Computed properties of Ga2Al2N3Sb (Pm)

This crystal was modelled from Ga2Al2N3As (Pm; itself made from GaN by substitution) by replacing As by Sb.

How was it computed?
PBEsol: plane-wave DFT (VASP), gave the structure
PET-OMat-S: machine-learned potential, relaxed for itself

Computing times, on virtual CPUs of a shared server
Method | k-points | One run
PBEsol (VASP) | 7×11×7 | 2.8 min on 4 CPUs
r2SCAN (VASP) | 7×11×7 | 4.2 min on 12 CPUs
PET-OMat-S | n/a | under 1 s on 1 CPU
One run is the wall time to compute the 8-atom cell from scratch, at fixed geometry with those k-points, plus any analysis of its bands, orbitals and charges, which differs between methods.

The density of states is a broadened average over interpolated bands, and can be 20% or more from the value at the Fermi level itself.

Where are the atoms?
The crystal is monoclinic (Pm). Its primitive cell in JSON:
{"lattice_angstrom": [[5.7501, -0.0055, 0.0], [0.0, 0.0, 3.2709], [0.0089, -6.1118, 0.0]], "species": ["N", "N", "N", "Al", "Al", "Ga", "Ga", "Sb"], "fractional": [[0.1297, 0.0, 0.8412], [0.1152, 0.5, 0.327], [0.6149, 0.0, 0.1614], [0.4459, 0.0, 0.9061], [0.1026, 0.5, 0.6636], [0.4627, 0.5, 0.2816], [0.9761, 0.0, 0.1702], [0.6529, 0.5, 0.6489]]}

What does the calculation predict?
Property | PBEsol | PET-OMat-S
Formation energy (eV/atom) | −0.345 | −0.304
Volume per atom (Å³) | 14.37 | 14.83
Bulk modulus (GPa) | n/a | 97
Density of states at E_F (states/eV per atom) | 0.16 | n/a

It has no band gap in PBEsol. Local-orbital LDA in the program CP2K disagrees on the formation energy, giving −0.514 eV/atom.

What is known of its stability?
At 0 K, PET-OMat-S finds no imaginary vibration in a supercell of 16 atoms.